Relaxed structures: Cs2PSe5

In Cs2PSe5, one P atom in 4 was replaced by Si, As or Te. All runs used one cell of 32 atoms, in which the atoms and the lattice relaxed.

Cs2PSe5 (P-1), relaxed in r2SCAN:
{"group": "P-1", "cell": {"a": 7.499, "b": 7.623, "c": 10.326, "alpha": 85.63, "beta": 87.81, "gamma": 85.32}, "sites": [["Cs", "2i", 0.2005, 0.3586, 0.3644], ["Cs", "2i", 0.2223, 0.7786, 0.9689], ["P", "2i", 0.2479, 0.2915, 0.779], ["Se", "2i", 0.0205, 0.1741, 0.7081], ["Se", "2i", 0.2673, 0.2744, 0.9912], ["Se", "2i", 0.3009, 0.5409, 0.6759], ["Se", "2i", 0.4057, 0.8949, 0.4586], ["Se", "2i", 0.4962, 0.9032, 0.2415]]}

Cs2PSe5 (P-1), relaxed in PBEsol:
{"group": "P-1", "cell": {"a": 7.317, "b": 7.461, "c": 10.141, "alpha": 84.72, "beta": 88.08, "gamma": 86.29}, "sites": [["Cs", "2i", 0.1986, 0.3569, 0.3668], ["Cs", "2i", 0.2178, 0.7759, 0.9656], ["P", "2i", 0.2475, 0.2929, 0.7776], ["Se", "2i", 0.0107, 0.1721, 0.7078], ["Se", "2i", 0.2749, 0.2678, 0.9943], ["Se", "2i", 0.3037, 0.5499, 0.6697], ["Se", "2i", 0.3992, 0.8933, 0.4602], ["Se", "2i", 0.4926, 0.9006, 0.2377]]}

Cs2PSe5 (P-1), relaxed in HSE06:
{"group": "P-1", "cell": {"a": 7.561, "b": 7.775, "c": 10.393, "alpha": 85.5, "beta": 87.01, "gamma": 84.46}, "sites": [["Cs", "2i", 0.2021, 0.3626, 0.3685], ["Cs", "2i", 0.2256, 0.776, 0.9703], ["P", "2i", 0.2474, 0.2929, 0.7773], ["Se", "2i", 0.0213, 0.1839, 0.7077], ["Se", "2i", 0.2655, 0.2708, 0.9874], ["Se", "2i", 0.2987, 0.5391, 0.6778], ["Se", "2i", 0.4093, 0.8973, 0.4612], ["Se", "2i", 0.4986, 0.1, 0.7552]]}

Si substituting for P in Cs2PSe5 (P-1), 1 in 4, relaxed in r2SCAN:
32
Lattice="-6.8257 7.5676 -0.0511 -8.1135 -7.6034 -0.0117 -0.2151 -6.8443 10.328" pbc="T T T"
Se -9.652 -2.087 0.083
Se -2.181 -2.085 0.085
Cs -8.959 1.685 0.243
Cs -9.653 -5.895 0.31
P -1.975 -2.053 2.265
P -9.445 -2.034 2.261
Se -3.768 -0.556 2.469
Se -11.241 -0.535 2.468
Se -8.291 -8.704 2.992
Se -7.648 -1.071 2.987
Se -2.485 -3.872 3.326
Se -9.949 -3.841 3.339
Cs -5.607 2.961 3.671
Cs -6.214 -4.531 3.767
Se -4.333 -0.477 4.712
Se -11.783 -0.422 4.721
Se -10.838 -6.442 5.513
Se -3.32 -6.403 5.568
Cs -9.582 -9.859 6.543
Cs -8.889 -2.303 6.589
Se -12.686 -3.021 6.889
Se -5.18 -2.977 6.987
Se -7.5 -5.887 7.237
Se -6.901 1.829 7.278
Se -3.863 -6.395 7.823
Se -11.409 -6.325 7.754
P -13.196 -4.828 7.964
Si -5.699 -4.855 8.057
Cs -6.184 -8.54 9.941
Cs -5.54 -0.98 9.964
Se -12.979 -4.783 10.146
Se -5.518 -4.796 10.291

Si substituting for P in Cs2PSe5 (P-1), 1 in 4, relaxed in PBEsol:
32
Lattice="-6.754 7.4538 0.0072 -7.8809 -7.3572 -0.1666 -0.0824 -6.5467 9.9435" pbc="T T T"
Se -9.491 -1.913 -0.058
Se -2.168 -1.961 0.007
Cs -9.342 -5.668 0.223
Cs -8.709 1.727 0.238
P -9.244 -1.891 2.126
P -1.928 -1.963 2.192
Se -11.05 -0.433 2.28
Se -3.745 -0.517 2.367
Se -8.022 -8.348 2.78
Se -7.436 -0.931 2.842
Se -9.742 -3.716 3.214
Se -2.416 -3.81 3.253
Cs -6.063 -4.32 3.581
Cs -5.51 2.982 3.57
Se -11.575 -0.23 4.551
Se -4.196 -0.366 4.653
Se -3.048 -6.189 5.226
Se -10.355 -6.139 5.17
Cs -9.301 -9.554 6.214
Cs -8.697 -2.127 6.307
Se -12.356 -2.663 6.461
Se -5.109 -2.6 6.616
Se -7.284 -5.638 6.857
Se -6.753 1.888 7.058
Se -10.972 -5.895 7.419
Se -3.602 -5.954 7.5
P -12.817 -4.489 7.555
Si -5.509 -4.543 7.661
Cs -5.943 -8.141 9.438
Cs -5.377 -0.788 9.609
Se -12.526 -4.466 9.737
Se -5.192 -4.547 9.898

Si substituting for P in Cs2PSe5 (P-1), 1 in 4, relaxed in HSE06:
32
Lattice="-6.795 7.6571 -0.0882 -8.2168 -7.8195 -0.0482 -0.2233 -6.9836 10.4083" pbc="T T T"
Se -9.713 -2.175 0.087
Se -2.209 -2.121 0.114
Cs -9.024 1.665 0.215
Cs -9.775 -6.074 0.255
P -9.491 -2.165 2.257
P -1.987 -2.12 2.287
Se -11.257 -0.67 2.484
Se -3.74 -0.623 2.505
Se -8.386 -9.026 2.963
Se -7.683 -1.228 2.977
Se -9.98 -3.992 3.3
Se -2.488 -3.952 3.325
Cs -5.564 3.002 3.696
Cs -6.23 -4.637 3.792
Se -11.78 -0.513 4.739
Se -4.3 -0.491 4.75
Se -10.938 -6.667 5.479
Se -3.387 -6.567 5.579
Cs -9.705 -10.166 6.492
Cs -8.936 -2.467 6.564
Se -12.765 -3.205 6.895
Se -5.208 -3.106 7.031
Se -7.545 -5.993 7.273
Se -6.878 1.873 7.29
Se -11.512 -6.524 7.72
Se -3.924 -6.544 7.833
P -13.268 -5.028 7.94
Si -5.729 -4.986 8.082
Cs -6.224 -8.78 9.992
Cs -5.52 -1.06 10.008
Se -13.051 -5.017 10.115
Se -5.565 -4.978 10.311

As substituting for P in Cs2PSe5 (P-1), 1 in 4, relaxed in r2SCAN:
32
Lattice="-6.8973 7.6111 -0.0081 -8.1314 -7.5884 0.0106 -0.2343 -6.8411 10.3266" pbc="T T T"
Se -5.343 2.088 0.027
Se -9.687 -2.075 0.09
Se -2.188 -2.071 0.114
Cs -9.663 -5.883 0.322
Cs -9.045 1.721 0.332
P -9.473 -2.047 2.273
P -1.957 -2.038 2.296
Se -11.262 -0.552 2.473
Se -3.747 -0.544 2.51
Se -8.278 -8.678 3.023
Se -7.672 -1.099 3.011
Se -9.985 -3.862 3.336
Se -2.46 -3.854 3.362
Cs -6.272 -4.595 3.751
Cs -5.641 3.034 3.772
Se -11.86 -0.435 4.707
Se -4.356 -0.426 4.743
Se -10.913 -6.355 5.616
Se -3.371 -6.396 5.563
Cs -9.003 -2.246 6.54
Cs -9.581 -9.783 6.567
Se -5.235 -2.905 6.909
Se -12.784 -2.941 7
Se -7.708 -5.784 7.283
Se -6.987 1.897 7.307
Se -3.921 -6.391 7.796
Se -11.526 -6.26 7.848
P -13.309 -4.76 8.052
As -5.799 -4.798 8.058
Cs -6.23 -8.537 10.029
Cs -5.62 -0.942 9.991
Se -6.2 -12.35 10.245

As substituting for P in Cs2PSe5 (P-1), 1 in 4, relaxed in PBEsol:
32
Lattice="-6.8 7.5203 0.0694 -7.8534 -7.3499 -0.0444 -0.1764 -6.6052 10.0566" pbc="T T T"
Se -9.489 -1.887 0.048
Se -2.184 -1.949 0.072
Se -5.179 2.045 0.084
Cs -9.338 -5.636 0.311
Cs -8.799 1.803 0.387
P -9.224 -1.9 2.235
P -1.893 -1.963 2.256
Se -3.692 -0.505 2.441
Se -11.018 -0.437 2.393
Se -7.915 -8.366 2.898
Se -7.405 -0.952 2.948
Se -2.384 -3.787 3.332
Se -9.727 -3.718 3.315
Cs -6.093 -4.419 3.655
Cs -5.545 3.046 3.747
Se -11.621 -0.283 4.642
Se -4.301 -0.341 4.693
Se -3.187 -6.168 5.379
Se -10.517 -6.059 5.466
Cs -9.217 -9.413 6.341
Cs -8.73 -2.028 6.369
Se -5.029 -2.663 6.654
Se -12.408 -2.632 6.787
Se -7.561 -5.538 7.08
Se -6.914 1.972 7.184
Se -3.746 -6.132 7.624
Se -11.154 -5.923 7.708
As -5.623 -4.556 7.835
P -12.939 -4.451 7.855
Cs -6.05 -8.229 9.721
Cs -5.53 -0.811 9.743
Se -12.688 -4.471 10.045

As substituting for P in Cs2PSe5 (P-1), 1 in 4, relaxed in HSE06:
32
Lattice="-6.8938 7.7057 -0.0565 -8.2477 -7.7921 -0.0384 -0.219 -6.9781 10.3937" pbc="T T T"
Se -9.753 -2.157 0.07
Se -2.195 -2.098 0.143
Cs -9.798 -6.046 0.251
Cs -9.122 1.709 0.258
P -9.539 -2.165 2.246
P -1.967 -2.103 2.319
Se -11.291 -0.664 2.449
Se -3.721 -0.605 2.537
Se -8.393 -8.985 3.002
Se -7.725 -1.256 2.987
Se -10.056 -3.994 3.276
Se -2.475 -3.935 3.349
Cs -6.318 -4.696 3.784
Cs -5.628 3.069 3.797
Se -11.893 -0.51 4.683
Se -4.326 -0.454 4.772
Se -3.436 -6.567 5.548
Se -11.033 -6.58 5.555
Cs -9.699 -10.079 6.508
Cs -9.067 -2.382 6.481
Se -5.274 -3.005 6.947
Se -12.873 -3.109 6.978
Se -7.752 -5.867 7.278
Se -6.971 1.954 7.303
Se -3.992 -6.509 7.784
Se -11.646 -6.445 7.788
P -13.396 -4.942 7.999
As -5.832 -4.919 8.053
Cs -5.575 -1.026 10.045
Cs -6.243 -8.781 10.077
Se -13.18 -4.959 10.176
Se -5.602 -4.926 10.34

Te substituting for P in Cs2PSe5 (P-1), 1 in 4, spin-polarized, relaxed in r2SCAN:
32
Lattice="-6.96 7.6928 0.0848 -8.172 -7.6445 -0.0096 -0.2715 -6.8256 10.3001" pbc="T T T"
Se -9.779 -2.066 0.052
Cs -9.806 -5.885 0.247
Se -2.3 -2.023 0.162
Se -5.541 2.324 0.287
Cs -9.178 1.804 0.453
P -9.563 -2.087 2.233
P -2.026 -1.972 2.346
Se -11.338 -0.581 2.443
Se -3.805 -0.463 2.575
Se -8.364 -8.671 2.997
Se -7.761 -1.159 2.992
Se -10.077 -3.923 3.259
Se -2.494 -3.796 3.416
Cs -6.328 -4.623 3.734
Cs -5.7 3.215 3.898
Se -11.889 -0.396 4.693
Se -4.432 -0.316 4.805
Se -3.294 -6.512 5.495
Se -11.04 -6.295 5.692
Cs -9.084 -2.436 6.444
Cs -9.605 -9.69 6.543
Se -5.294 -2.815 6.89
Se -12.858 -2.814 7.094
Se -7.925 -5.83 7.366
Se -7.077 2.105 7.398
Se -3.394 -7.04 7.709
Se -11.677 -6.176 7.921
Te -5.733 -4.93 8.137
P -13.426 -4.635 8.116
Cs -6.32 -8.502 10.03
Cs -5.824 -0.783 9.97
Se -6.291 -12.33 10.221

Te substituting for P in Cs2PSe5 (P-1), 1 in 4, spin-polarized, relaxed in PBEsol:
32
Lattice="-6.8589 7.566 0.1745 -7.9058 -7.3844 -0.0777 -0.2203 -6.5465 9.9745" pbc="T T T"
Se -2.313 -1.899 0.072
Cs -9.499 -5.621 0.249
Se -5.373 2.238 0.337
Cs -8.932 1.853 0.484
P -9.33 -1.925 2.195
P -1.977 -1.88 2.269
Se -11.116 -0.456 2.365
Se -3.78 -0.425 2.495
Se -8.033 -8.315 2.817
Se -7.508 -0.987 2.905
Se -9.821 -3.756 3.259
Se -2.399 -3.726 3.335
Cs -6.162 -4.407 3.605
Cs -5.593 3.199 3.849
Se -11.675 -0.22 4.626
Se -4.363 -0.254 4.761
Se -3.189 -6.179 5.305
Se -10.62 -5.999 5.535
Cs -9.229 -9.307 6.267
Cs -8.766 -2.116 6.262
Se -5.009 -2.574 6.57
Se -12.478 -2.505 6.837
Se -7.8 -5.547 7.057
Se -7.011 2.165 7.266
Se -3.248 -6.727 7.548
Se -11.319 -5.837 7.761
Te -5.563 -4.696 7.844
P -13.065 -4.321 7.879
Cs -6.168 -8.157 9.653
Cs -5.733 -0.667 9.673
Se -6.001 -11.926 9.9
Se -9.828 -8.43 9.986

Te substituting for P in Cs2PSe5 (P-1), 1 in 4, spin-polarized, relaxed in HSE06:
32
Lattice="-6.9365 7.7894 0.0561 -8.3113 -7.8906 -0.0771 -0.2759 -6.9547 10.3235" pbc="T T T"
Se -9.853 -2.207 0.019
Cs -9.934 -6.096 0.214
Se -2.334 -2.025 0.168
Se -5.562 2.315 0.226
Cs -9.231 1.774 0.396
P -9.635 -2.237 2.191
P -2.061 -2.026 2.344
Se -11.361 -0.711 2.392
Se -3.807 -0.521 2.596
Se -8.529 -9.012 2.941
Se -7.817 -1.349 2.945
Se -10.168 -4.07 3.21
Se -2.535 -3.871 3.372
Cs -6.396 -4.735 3.752
Cs -5.692 3.239 3.899
Se -11.907 -0.48 4.639
Se -4.398 -0.349 4.835
Se -10.278 1.091 5.457
Se -11.172 -6.567 5.594
Cs -9.199 -2.579 6.417
Cs -9.784 -10.058 6.455
Se -5.391 -2.917 6.905
Se -12.985 -3.025 7.02
Se -7.953 -5.939 7.378
Se -7.055 2.151 7.409
Se -3.432 -7.142 7.627
Se -11.799 -6.391 7.824
P -13.526 -4.858 8.032
Te -5.763 -5.05 8.112
Cs -6.377 -8.775 10.002
Cs -5.789 -0.85 9.99
Se -6.38 -12.669 10.155
